Relaxed structures: Ag3AsO4

The amount of Hg in Ag3AsO4 was varied, by putting it in place of one Ag atom in cells of 32 and 16 atoms. In each cell the atoms and the lattice relaxed.

Hg substituting for Ag in Ag3AsO4 (P-43n), 8.33% Hg, relaxed in r2SCAN:
{"group": "I-4", "cell": {"a": 8.731, "c": 12.277}, "sites": [["Ag", "2c", 0, 0.5, 0.25], ["Ag", "4f", 0, 0.5, 0.5024], ["Ag", "8g", 0.1217, 0.8751, 0.1242], ["Ag", "8g", 0.1221, 0.1245, 0.3752], ["As", "8g", 0.2478, 0.7496, 0.3757], ["Hg", "2d", 0, 0.5, 0.75], ["O", "8g", 0.0896, 0.2499, 0.5458], ["O", "8g", 0.09, 0.7493, 0.2944], ["O", "8g", 0.0906, 0.751, 0.7958], ["O", "8g", 0.0906, 0.2519, 0.0441]]}

Hg substituting for Ag in Ag3AsO4 (P-43n), 8.33% Hg, relaxed in PBEsol:
{"group": "I-4", "cell": {"a": 8.671, "c": 12.161}, "sites": [["Ag", "2c", 0, 0.5, 0.25], ["Ag", "4f", 0, 0.5, 0.5011], ["Ag", "8g", 0.1186, 0.1232, 0.3762], ["Ag", "8g", 0.1207, 0.8756, 0.1243], ["As", "8g", 0.2489, 0.7506, 0.3753], ["Hg", "2d", 0, 0.5, 0.75], ["O", "8g", 0.0849, 0.2521, 0.5457], ["O", "8g", 0.0873, 0.7499, 0.7933], ["O", "8g", 0.0876, 0.7492, 0.2932], ["O", "8g", 0.0896, 0.2505, 0.0426]]}

Hg substituting for Ag in Ag3AsO4 (P-43n), 8.33% Hg, relaxed in HSE06:
{"group": "I-4", "cell": {"a": 8.778, "c": 12.436}, "sites": [["Ag", "2d", 0, 0.5, 0.75], ["Ag", "4f", 0, 0.5, 0.0008], ["Ag", "8g", 0.1225, 0.1254, 0.8746], ["Ag", "8g", 0.1235, 0.8737, 0.6241], ["As", "8g", 0.2485, 0.7514, 0.8756], ["Hg", "2c", 0, 0.5, 0.25], ["O", "8g", 0.0899, 0.2492, 0.0466], ["O", "8g", 0.0916, 0.7464, 0.2968], ["O", "8g", 0.0922, 0.7502, 0.7956], ["O", "8g", 0.0936, 0.2498, 0.546]]}

Hg substituting for Ag in Ag3AsO4 (P-43n), 16.7% Hg, relaxed in r2SCAN:
{"group": "P-4", "cell": {"a": 6.234, "c": 6.099}, "sites": [["Ag", "1d", 0.5, 0.5, 0.5], ["Ag", "4h", 0.0025, 0.76, 0.7473], ["As", "2g", 0, 0.5, 0.2535], ["Hg", "1c", 0.5, 0.5, 0], ["O", "4h", 0.1546, 0.663, 0.0916], ["O", "4h", 0.1626, 0.3451, 0.4124]]}

Hg substituting for Ag in Ag3AsO4 (P-43n), 16.7% Hg, relaxed in PBEsol:
{"group": "P-4", "cell": {"a": 6.222, "c": 5.98}, "sites": [["Ag", "1d", 0.5, 0.5, 0.5], ["Ag", "4h", 0.0004, 0.7688, 0.743], ["As", "2g", 0, 0.5, 0.2497], ["Hg", "1c", 0.5, 0.5, 0], ["O", "4h", 0.1575, 0.6652, 0.0845], ["O", "4h", 0.1672, 0.3451, 0.4124]]}

Hg substituting for Ag in Ag3AsO4 (P-43n), 16.7% Hg, relaxed in HSE06:
{"group": "P-4", "cell": {"a": 6.249, "c": 6.208}, "sites": [["Ag", "1d", 0.5, 0.5, 0.5], ["Ag", "4h", 0.0018, 0.7535, 0.7499], ["As", "2g", 0, 0.5, 0.2542], ["Hg", "1c", 0.5, 0.5, 0], ["O", "4h", 0.157, 0.6578, 0.0944], ["O", "4h", 0.1584, 0.3433, 0.4098]]}
